Relaxed structures: Ga2CO

Films of Ga2CO with (11-20) faces were cut to different thicknesses. Each has the bulk's composition, and bare surfaces. The in-plane lattice was held at the bulk's, and all atoms relaxed.

The (11-20) surface of Ga2CO (P3m1), 5.0 Å film, relaxed in PBE (VASP):
12
Lattice="5.3178 0 0 0 5.781 0 0 0 16.3378" pbc="T T F"
C 2.06 4.87 6.336
Ga 0.19 4.62 6.625
O 4.543 2.968 6.733
Ga 2.598 3.055 6.723
C 1.982 1.842 8.169
Ga 0.017 1.877 8.169
Ga 2.515 5.723 8.169
O 4.623 5.78 8.169
O 4.543 2.968 9.604
Ga 2.598 3.055 9.614
Ga 0.19 4.62 9.713
C 2.06 4.87 10.002

The (11-20) surface of Ga2CO (P3m1), 6.7 Å film, relaxed in PBE (VASP):
16
Lattice="5.3178 0 0 0 5.781 0 0 0 18.0067" pbc="T T F"
C 2.058 4.846 6.306
Ga 0.198 4.652 6.652
Ga 2.582 3.072 6.819
O 4.536 3.026 6.891
Ga 2.517 5.733 8.062
O 4.638 5.774 8.13
C 2.019 1.849 8.206
Ga 0.064 1.88 8.168
C 2.019 4.739 9.8
Ga 0.064 4.77 9.838
Ga 2.517 2.842 9.945
O 4.638 2.884 9.877
O 4.536 0.136 11.116
Ga 2.582 0.182 11.187
Ga 0.198 1.761 11.354
C 2.058 1.956 11.701

The (11-20) surface of Ga2CO (P3m1), 8.3 Å film, relaxed in PBE (VASP):
20
Lattice="5.3178 0 0 0 5.781 0 0 0 19.6756" pbc="T T F"
C 2.065 4.874 6.326
Ga 0.204 4.658 6.653
Ga 2.582 3.086 6.787
O 4.533 3.042 6.883
Ga 2.513 5.735 8.116
O 4.647 0.003 8.223
C 2.006 1.849 8.153
Ga 0.056 1.894 8.177
Ga 2.5 2.833 9.838
O 4.646 2.836 9.838
Ga 0.102 4.794 9.838
C 2.071 4.774 9.838
O 4.647 0.003 11.452
C 2.006 1.849 11.522
Ga 0.056 1.894 11.498
Ga 2.513 5.735 11.56
O 4.533 3.042 12.792
Ga 2.582 3.086 12.888
Ga 0.204 4.658 13.022
C 2.065 4.874 13.349

The (11-20) surface of Ga2CO (P3m1), 10.0 Å film, relaxed in PBE (VASP):
24
Lattice="5.3178 0 0 0 5.781 0 0 0 21.3444" pbc="T T F"
C 2.065 4.877 6.315
Ga 0.203 4.673 6.653
Ga 2.575 3.092 6.796
O 4.53 3.064 6.93
Ga 2.515 5.744 8.095
O 4.644 0.017 8.222
Ga 0.063 1.898 8.193
C 2.012 1.858 8.167
Ga 0.098 4.795 9.839
C 2.058 4.767 9.798
Ga 2.502 2.834 9.871
O 4.653 2.848 9.911
O 4.653 5.738 11.434
Ga 0.098 1.905 11.506
C 2.058 1.877 11.546
Ga 2.502 5.725 11.473
O 4.644 2.907 13.122
Ga 2.515 2.854 13.249
C 2.012 4.748 13.177
Ga 0.063 4.788 13.152
O 4.53 0.174 14.414
Ga 2.575 0.202 14.549
Ga 0.203 1.783 14.691
C 2.065 1.986 15.029
